ZrW4N5 (I4/m)

ZrW4N5 was modelled from ZrTi4N5 (I4/m; itself made from TiN by substitution) by replacing Ti by W.

We optimised the atoms and lattice with plane-wave r2SCAN in VASP, keeping the symmetry. For comparison we relaxed it with PBEsol (Quantum ESPRESSO) and the machine-learned potential MACE-MPA-0.

Computing times, on virtual CPUs of a shared server
Method | k-points | One run
r2SCAN (VASP) | 9×9×9 | not given
r2SCAN (GPAW) | 9×9×9 | 13 min on 8 CPUs
PBEsol (Quantum ESPRESSO) | 9×9×9 | not given
SCAN (VASP) | 9×9×9 | not given
MACE-MPA-0 | n/a | under 1 s on 1 CPU
One run is the wall time to compute the 10-atom cell from scratch, at fixed geometry with those k-points, plus any analysis of its bands, orbitals and charges, which differs between methods.

A machine-learned potential finds that this structure, once disturbed, distorts and gains at least 41 meV per atom. The density of states is a broadened average over interpolated bands, and can be 20% or more from the value at the Fermi level itself.

The crystal is tetragonal (I4/m). Its primitive cell in extended XYZ format, in Å:
10
Lattice="3.4851 -3.4851 -2.2195 -3.4851 3.4851 -2.2195 3.4851 3.4851 2.2195" pbc="T T T"
N 0.872 1.998 0
N 2.613 1.488 -2.219
N 4.973 0.872 0
N 0 0 -2.219
N -1.488 2.613 -2.219
W 1.151 4.062 0
W 2.334 -0.577 -2.219
W 0.577 2.334 -2.219
W 2.908 1.151 0
Zr 0 0 0

Property | Method and value
Formation energy (eV/atom) | r2SCAN gives −0.377, PBEsol gives −0.459, MACE-MPA-0 gives −0.382
Volume per atom (Å³) | r2SCAN gives 10.78, PBEsol gives 10.53, MACE-MPA-0 gives 10.99
Density of states at E_F (states/eV per atom) | r2SCAN gives 0.34, PBEsol gives 0.35

It has no band gap in r2SCAN, and the states at the Fermi level are mainly W d. With 12×12×12 k-points in place of 9×9×9, r2SCAN gives a density of states at E_F of 0.27 states/eV per atom. Local-orbital optB88-vdW in the program SIESTA disagrees on the formation energy, giving −0.654 eV/atom.

At 0 K, MACE-MPA-0 finds it unstable against strain.